Relaxed structures: InGa3P3As

One point defect at a time was put into InGa3P3As: P-on-As antisite; Ga-on-As antisite. The perfect cell has 32 atoms. Its lattice was held, and the atoms relaxed.

InGa3P3As (P3m1), relaxed in PBE (VASP):
{"group": "P3m1", "cell": {"a": 4.003, "c": 13.216}, "sites": [["As", "1c", "2/3", "1/3", 0.8167], ["Ga", "1a", 0, 0, 0.2445], ["Ga", "1a", 0, 0, 0.7516], ["Ga", "1c", "2/3", "1/3", 0.0053], ["In", "1c", "2/3", "1/3", 0.4972], ["P", "1a", 0, 0, 0.0628], ["P", "1a", 0, 0, 0.5716], ["P", "1c", "2/3", "1/3", 0.3022]]}

A neutral P-on-As antisite in InGa3P3As (P3m1), 32-atom cell, relaxed in PBE (VASP):
{"group": "P3m1", "cell": {"a": 8.006, "c": 13.216}, "sites": [["As", "3d", 0, 0.5, 0.1833], ["Ga", "1a", 0, 0, 0], ["Ga", "1c", "2/3", "1/3", 0.2481], ["Ga", "1c", "2/3", "1/3", 0.7548], ["Ga", "3d", 0.163, 0.3261, 0.2466], ["Ga", "3d", 0.1664, 0.3329, 0.7564], ["Ga", "3d", 0.5002, 0.0004, 0.9948], ["In", "1a", 0, 0, 0.5036], ["In", "3d", 0.0008, 0.5004, 0.5018], ["P", "1a", 0, 0, 0.1837], ["P", "1a", 0, 0, 0.6983], ["P", "1c", "2/3", "1/3", 0.4284], ["P", "1c", "2/3", "1/3", 0.9366], ["P", "3d", 0.0007, 0.5004, 0.6976], ["P", "3d", 0.1659, 0.3318, 0.4272], ["P", "3d", 0.1661, 0.3322, 0.9386]]}

A neutral Ga-on-As antisite in InGa3P3As (P3m1), 32-atom cell, relaxed in PBE (VASP):
{"group": "P3m1", "cell": {"a": 8.006, "c": 13.216}, "sites": [["As", "3d", 0.0019, 0.501, 0.1825], ["Ga", "1a", 0, 0, 0.176], ["Ga", "1a", 0, 0, 0.9935], ["Ga", "1c", "2/3", "1/3", 0.2458], ["Ga", "1c", "2/3", "1/3", 0.7574], ["Ga", "3d", 0.0027, 0.5014, 0.9924], ["Ga", "3d", 0.166, 0.332, 0.2537], ["Ga", "3d", 0.1674, 0.3348, 0.7541], ["In", "1a", 0, 0, 0.5033], ["In", "3d", 0.502, 0.0039, 0.5049], ["P", "1a", 0, 0, 0.6976], ["P", "1c", "2/3", "1/3", 0.4262], ["P", "1c", "2/3", "1/3", 0.9387], ["P", "3d", 0.1668, 0.3335, 0.9343], ["P", "3d", 0.1684, 0.3369, 0.4313], ["P", "3d", 0.501, 0.0019, 0.6981]]}
